Computed properties of CsAgP2S6 (Imm2)

CsAgP2S6 was built from CsTlP2S6 (Imm2; itself made from TlPS3 by substitution) by replacing Tl by Ag.

Structure relaxed by PBEsol in the program GPAW. Also run on that structure: the hybrid HSE06 (VASP).

Computing times, on virtual CPUs of a shared server
Method | k-points | One run
PBEsol (GPAW) | 5×5×5 | 3.4 min on 2 CPUs
mBJ (VASP) | 5×5×5 | not given
HSE06 (VASP) | 3×3×3 | not given
One run is the wall time to compute the 10-atom cell from scratch, at fixed geometry with those k-points, plus any analysis of its bands, orbitals and charges, which differs between methods.

An atom moved by 1.2 Å as the cell relaxed, so its bonds may not be those that it was built with. A machine-learned potential finds that this structure, once disturbed, distorts and gains at least 18 meV per atom. The HSE06 k-mesh misses a band edge, which was reached by a step of 0.08 eV along the PBEsol bands. The formation energy's elemental references include orthorhombic P and the S8 molecule.

The crystal is orthorhombic (Imm2). Its primitive cell in JSON:
{"lattice_angstrom": [[4.5567, 4.2651, -3.684], [-4.5567, 4.2651, 3.684], [4.5567, -4.2651, 3.684]], "species": ["P", "P", "S", "S", "S", "S", "S", "S", "Cs", "Ag"], "fractional": [[0.3651, 0.0278, 0.3374], [0.6904, 0.0278, 0.6626], [0.2435, 0.8011, 0.9908], [0.8102, 0.8011, 0.5575], [0.7113, 0.2113, 0.5], [0.3473, 0.8473, 0.5], [0.8102, 0.2527, 0.0092], [0.2435, 0.2527, 0.4425], [0.6864, 0.6864, 0.0], [0.092, 0.092, 0.0]]}

At 0 K, the machine-learned potential PET-OMat-S+D3(BJ) finds it unstable, with imaginary vibration at the zone centre (down to 43i cm⁻¹).

Band gap (eV): PBEsol gives 0.84, HSE06 gives 1.98
Formation energy (eV/atom): PBEsol gives −0.394
Volume per atom (Å³): PBEsol gives 28.64

In PBEsol the gap is direct; the valence edge is mainly S p and Ag d; the conduction edge is mainly S p and P s. Local-orbital PBE in the program CP2K disagrees on the volume per atom, giving 34.58 Å³. The machine-learned potential PET-OMat-S+D3(BJ) disagrees on the volume per atom, giving 26.40 Å³.